CsMgAuSeS (C2/m)

This crystal was derived from CsMgAuTe2 (Cmme) by replacing Te by S, then replacing 50% of the S by Se in an ordered pattern.

Structure relaxed by r2SCAN in our DFT code. Also run on that structure: the hybrid HSE06 (VASP). Relaxed separately: PBEsol (our DFT code) and the machine-learned potential MACE-MPA-0.

Computing times, on virtual CPUs of a shared AMD EPYC server
Method | k-points | One run
r2SCAN (our DFT code) | 5×5×5 | 1.8 min on 1 CPU
PBEsol (our DFT code) | 5×5×5 | 84 s on 1 CPU
r2SCAN+D4 (our DFT code) | 5×5×5 | 87 s on 1 CPU
TASK (VASP) | 5×5×5 | not given
HSE06 (VASP) | 3×3×3 | not given
PBE0 (our DFT code) | 3×3×3 | 84 s on 2 CPUs
MACE-MPA-0 | n/a | under 1 s on 1 CPU
One run is the wall time to compute the 10-atom cell from scratch, at fixed geometry with those k-points, plus any analysis of its bands, orbitals and charges, which differs between methods.

The formation energy's elemental references include the S8 molecule.

The crystal is monoclinic (C2/m). Its primitive cell in POSCAR format:
CsMgAuSeS
1.0
3.2569 -7.2149 -0.022
3.2569 7.2149 0.022
0 0.0184 6.1472
Mg Se S Cs Au
2 2 2 2 2
Direct
0.2556 0.2556 0
0.7444 0.7444 0
0.8893 0.1107 0.7987
0.1107 0.8893 0.2013
0.5998 0.4002 0.7998
0.4002 0.5998 0.2002
0.7475 0.2525 0.2797
0.2525 0.7475 0.7203
0 0 0.5
0.5 0.5 0.5

Property | r2SCAN | HSE06 | PBEsol | MACE-MPA-0
Band gap (eV) | 2.62 | 3.13 | 2.04 | n/a
Formation energy (eV/atom) | −1.193 | n/a | −1.006 | −1.027
Volume per atom (Å³) | 28.89 | n/a | 27.61 | 30.66
Mean static permittivity | 8.9 | n/a | 10.2 | n/a
Bulk modulus (GPa) | n/a | n/a | 23 | 15
Harmonic-mean electron mass (m_e) | 0.442 | n/a | 0.393 | n/a
Long-wavelength refractive index | 2.12 | n/a | 2.28 | n/a

In r2SCAN the gap is direct; the valence edge is mainly Au d and Au s; the conduction edge is mainly Cs d and Au p.

At 0 K, r2SCAN finds no imaginary vibration at the zone centre.